Crystal record: KNaH4O2I6 (P1)

This crystal was built from KH2OI3 (Pc) by replacing 50% of the K by Na in an ordered pattern.

PBEsol: plane-wave DFT (Quantum ESPRESSO), gave the structure
HSE06@PBE: hybrid DFT (GPAW), at the PBEsol geometry
r2SCAN: meta-GGA DFT (VASP), at the PBEsol geometry

Computing times, on virtual CPUs of a shared server
Method | k-points | One run
PBEsol (Quantum ESPRESSO) | 7×3×3 | 3.5 min on 6 CPUs
r2SCAN (VASP) | 7×3×3 | not given
HSE06@PBE (GPAW) | 4×2×2 | not given
One run is the wall time to compute the 14-atom cell from scratch, at fixed geometry with those k-points, plus any analysis of its bands, orbitals and charges, which differs between methods.

Spin-orbit coupling is left out of the properties listed below, though the crystal holds I. The formation energy's elemental references include the I2 molecule.

Property | Method and value
Band gap (eV) | PBEsol gives 1.69, HSE06@PBE gives 2.38, r2SCAN gives 1.92
Formation energy (eV/atom) | PBEsol gives −0.997
Volume per atom (Å³) | PBEsol gives 25.71

In PBEsol the gap is nearly direct; the valence edge is mainly I p; the conduction edge is mainly I p. The machine-learned potential MACE-MPA-0 has no result, as it relaxes the crystal to another structure.

The crystal is triclinic (P1). Its primitive cell in POSCAR format:
KNaH4O2I6
1.0
4.3686 -0.0249 -0.0185
-0.0417 9.6825 -0.0367
-3.7642 -0.0185 8.5254
H O Na K I
4 2 1 1 6
Direct
0.7428 0.8134 0.8554
0.7155 0.1896 0.3787
0.7065 0.6528 0.8305
0.6913 0.3502 0.3572
0.6863 0.7408 0.7725
0.6805 0.2626 0.2991
0.0642 0.7511 0.642
0.0151 0.2426 0.1172
0.3464 0.4679 0.9057
0.3653 0.547 0.425
0.3718 0.2398 0.6964
0.3849 0.7579 0.2036
0.386 0.0135 0.4927
0.3897 0.9708 0.9824